Relaxed structures: Ag2LiScCl6

In Ag2LiScCl6 at 6 GPa, every Cl atom was replaced by F, Br or I. Each began in the structure of Ag2LiScCl6, and the atoms and the lattice relaxed at 6 GPa within its symmetry.

Ag2LiScCl6 (Fm-3m), at 6 GPa, relaxed in PBE (Quantum ESPRESSO):
{"group": "Fm-3m", "cell": {"a": 9.38}, "sites": [["Ag", "8c", 0.25, 0.25, 0.25], ["Cl", "24e", 0, 0, 0.255], ["Li", "4b", 0, 0, 0.5], ["Sc", "4a", 0, 0, 0]]}

Ag2LiScCl6 (Fm-3m), at 6 GPa, relaxed in PBEsol (VASP):
{"group": "Fm-3m", "cell": {"a": 9.22}, "sites": [["Ag", "8c", 0.25, 0.25, 0.25], ["Cl", "24e", 0, 0, 0.2562], ["Li", "4b", 0, 0, 0.5], ["Sc", "4a", 0, 0, 0]]}

Ag2LiScF6 (Fm-3m), at 6 GPa, relaxed in PBE (Quantum ESPRESSO):
{"group": "Fm-3m", "cell": {"a": 7.83}, "sites": [["Ag", "8c", 0.25, 0.25, 0.25], ["F", "24e", 0, 0, 0.2542], ["Li", "4b", 0, 0, 0.5], ["Sc", "4a", 0, 0, 0]]}

Ag2LiScBr6 (Fm-3m), at 6 GPa, relaxed in PBE (Quantum ESPRESSO):
{"group": "Fm-3m", "cell": {"a": 9.907}, "sites": [["Ag", "8c", 0.25, 0.25, 0.25], ["Br", "24e", 0, 0, 0.2552], ["Li", "4b", 0, 0, 0.5], ["Sc", "4a", 0, 0, 0]]}

Ag2LiScI6 (Fm-3m), at 6 GPa, relaxed in PBE (Quantum ESPRESSO):
{"group": "Fm-3m", "cell": {"a": 10.673}, "sites": [["Ag", "8c", 0.25, 0.25, 0.25], ["I", "24e", 0, 0, 0.2553], ["Li", "4b", 0, 0, 0.5], ["Sc", "4a", 0, 0, 0]]}

Ag2LiScI6 (Fm-3m), at 6 GPa, relaxed in PBEsol (VASP):
{"group": "Fm-3m", "cell": {"a": 10.485}, "sites": [["Ag", "8c", 0.25, 0.25, 0.25], ["I", "24e", 0, 0, 0.2561], ["Li", "4b", 0, 0, 0.5], ["Sc", "4a", 0, 0, 0]]}
